Relaxed structures: Mg2ZnO3

In Mg2ZnO3, one O atom in 15 (next to 2 Mg and 4 Zn) was replaced by N or F. All runs used one cell of 30 atoms, in which the atoms and the lattice relaxed.

N substituting for O (next to 2 Mg and 4 Zn) in Mg2ZnO3 (I4/mmm), 1 in 15, relaxed in PBEsol (VASP):
{"group": "I4/m", "cell": {"a": 6.664, "c": 12.808}, "sites": [["Mg", "4e", 0, 0, 0.1671], ["Mg", "16i", 0.0995, 0.3004, 0.3342], ["N", "2a", 0, 0, 0], ["O", "4e", 0, 0, 0.3321], ["O", "8h", 0.0907, 0.3009, 0.5], ["O", "16i", 0.1013, 0.3013, 0.1689], ["Zn", "2b", 0, 0, 0.5], ["Zn", "8h", 0.0985, 0.2917, 0]]}

F substituting for O (next to 2 Mg and 4 Zn) in Mg2ZnO3 (I4/mmm), 1 in 15, relaxed in PBEsol (VASP):
{"group": "I4/m", "cell": {"a": 6.763, "c": 12.796}, "sites": [["F", "2a", 0, 0, 0], ["Mg", "4e", 0, 0, 0.1704], ["Mg", "16i", 0.1026, 0.3006, 0.3342], ["O", "4e", 0, 0, 0.3324], ["O", "8h", 0.1114, 0.3019, 0.5], ["O", "16i", 0.0989, 0.2985, 0.1687], ["Zn", "2b", 0, 0, 0.5], ["Zn", "8h", 0.1061, 0.3177, 0]]}
